Crystal record: BaSrIn2Sb2 (P-3m1)

BaSrIn2Sb2 was modelled from BaSrAg2Sb2 (P-3m1) by replacing Ag by In.

We optimised the atoms and lattice with plane-wave r2SCAN in VASP, keeping the symmetry. For comparison we relaxed it with PBEsol (VASP) and the machine-learned potential PET-MAD-S 1.6.

Computing times, on virtual CPUs of a shared AMD EPYC server
Method | k-points | One run
r2SCAN (VASP) | 9×9×4 | not given
r2SCAN (GPAW) | 9×9×4 | 4.5 min on 8 CPUs
PBEsol (VASP) | 9×9×4 | not given
SCAN (VASP) | 9×9×4 | not given
TASK (GPAW) | 9×9×4 | 5.8 min on 4 CPUs
HSE06 (VASP) | 5×5×2 | not given
PET-MAD-S 1.6 | n/a | under 1 s on 1 CPU
One run is the wall time to compute the 6-atom cell from scratch, at fixed geometry with those k-points, plus any analysis of its bands, orbitals and charges, which differs between methods.

The cell's proportions changed by 23% as it relaxed.

The crystal is trigonal (P-3m1). Its primitive cell in fractional coordinates:
a, b, c = 4.7, 4.7, 10.987 Å; α, β, γ = 90°, 90°, 120°
Sr 0 0 0.5
In 0.3333 0.6667 0.2001
In 0.6667 0.3333 0.7999
Sb 0.3333 0.6667 0.6865
Sb 0.6667 0.3333 0.3135
Ba 0 0 0

Sr has 6 Sb at 3.40 Å.

Property | Method and value
Formation energy (eV/atom) | r2SCAN gives −0.802, PBEsol gives −0.639, PET-MAD-S 1.6 gives −0.795
Volume per atom (Å³) | r2SCAN gives 35.03, PBEsol gives 33.51, PET-MAD-S 1.6 gives 34.77
Bulk modulus (GPa) | PET-MAD-S 1.6 gives 37

It has no band gap in r2SCAN.

At 0 K, PET-MAD-S 1.6 finds a vibration that is very soft or unstable.